Relaxed structures: LaNbO4

In LaNbO4, every La atom was replaced by Al or Y. Each began in the structure of LaNbO4, and the atoms and the lattice relaxed within its symmetry.

LaNbO4 (C2/c), relaxed in LDA (Quantum ESPRESSO):
{"group": "C2/c", "cell": {"a": 7.159, "b": 11.269, "c": 5.103, "beta": 129.69}, "sites": [["La", "4e", 0, 0.3685, 0.25], ["Nb", "4e", 0, 0.0979, 0.75], ["O", "8f", 0.1492, 0.2056, 0.662], ["O", "8f", 0.2318, 0.0304, 0.1984]]}

AlNbO4 (C2/c), relaxed in LDA (Quantum ESPRESSO):
{"group": "C2/c", "cell": {"a": 6.223, "b": 9.953, "c": 4.672, "beta": 130.44}, "sites": [["Al", "4e", 0, 0.4106, 0.75], ["Nb", "4e", 0, 0.1331, 0.25], ["O", "8f", 0.1668, 0.2935, 0.6504], ["O", "8f", 0.2393, 0.0374, 0.7559]]}

YNbO4 (C2/c), relaxed in LDA (Quantum ESPRESSO):
{"group": "C2/c", "cell": {"a": 6.923, "b": 10.771, "c": 5.016, "beta": 131.15}, "sites": [["Nb", "4e", 0, 0.1041, 0.75], ["O", "8f", 0.1598, 0.2123, 0.6617], ["O", "8f", 0.2445, 0.0302, 0.2118], ["Y", "4e", 0, 0.3702, 0.25]]}

YNbO4 (C2/c), held on the lattice of LaNbO4, relaxed in PBEsol (VASP):
{"group": "C2/c", "cell": {"a": 7.237, "b": 11.409, "c": 5.15, "beta": 130.13}, "sites": [["Nb", "4e", 0, 0.1046, 0.75], ["O", "8f", 0.1538, 0.2032, 0.6525], ["O", "8f", 0.2465, 0.0356, 0.1945], ["Y", "4e", 0, 0.3719, 0.25]]}

YNbO4 (C2/c), held on the lattice of LaNbO4, relaxed in LDA (Quantum ESPRESSO):
{"group": "C2/c", "cell": {"a": 7.158, "b": 11.269, "c": 5.102, "beta": 129.68}, "sites": [["Nb", "4e", 0, 0.1019, 0.75], ["O", "8f", 0.1527, 0.204, 0.6515], ["O", "8f", 0.2434, 0.0341, 0.2005], ["Y", "4e", 0, 0.37, 0.25]]}
